Computed properties of Bi2As2Se4TeS (P2/m)

This crystal was derived from BiSbSe2Te (R-3m; itself made from Sb2Se2Te by substitution) by replacing Sb by As, then replacing 50% of the Te by S in an ordered pattern.

Method
We optimised the atoms and lattice with plane-wave rev-vdW-DF2 in VASP, keeping the symmetry. We then ran the hybrid HSE06+D3(BJ) (VASP) on the result. For comparison we relaxed it with the machine-learned potential MACE-MPA-0+D3(BJ).

Computing times, on virtual CPUs of a shared Intel Xeon server
Method | k-points | One run
rev-vdW-DF2 (VASP) | 5×3×1 | not given
r2SCAN+D3(BJ) (GPAW) | 5×3×1 | 13 min on 8 CPUs
MS0 (VASP) | 5×3×1 | not given
SCAN0 (VASP) | 3×2×1 | not given
HSE06+D3(BJ) (VASP) | 3×2×1 | not given
MACE-MPA-0+D3(BJ) | n/a | under 1 s on 1 CPU
One run is the wall time to compute the 20-atom cell from scratch, at fixed geometry with those k-points, plus any analysis of its bands, orbitals and charges, which differs between methods.

Spin-orbit coupling is left out of the properties listed below, though the crystal holds Bi and Te. The formation energy's elemental references include the S8 molecule.

Structure
data_Bi2As2Se4TeS
_symmetry_space_group_name_H-M 'P2/m'
_symmetry_Int_Tables_number 10
_cell_length_a 6.961
_cell_length_b 3.999
_cell_length_c 19.26
_cell_angle_alpha 90
_cell_angle_beta 97.83
_cell_angle_gamma 90
loop_
_atom_site_label
_atom_site_fract_x
_atom_site_fract_y
_atom_site_fract_z
Se1 0.847 0.5 0.0622
Se2 0.3762 0 0.0774
Se3 0.1468 0 0.4326
Se4 0.3386 0.5 0.567
As1 0.0415 0.5 0.6323
As2 0.4919 0 0.3516
S1 0.2528 0 0.7271
Te1 0.2554 0.5 0.2656
Bi1 0.0527 0 0.1459
Bi2 0.5757 0.5 0.1699

Properties
Band gap (eV): rev-vdW-DF2 gives 0.26, HSE06+D3(BJ) gives 0.69
Formation energy (eV/atom): rev-vdW-DF2 gives −0.197, MACE-MPA-0+D3(BJ) gives −0.226
Volume per atom (Å³): rev-vdW-DF2 gives 26.56, MACE-MPA-0+D3(BJ) gives 26.61

Stability
At 0 K, MACE-MPA-0+D3(BJ) finds almost no stiffness against one strain. Its rev-vdW-DF2 energy of mixing from BiAsSe2Te and BiAsSe2S in the R-3m structure is +16 meV/atom.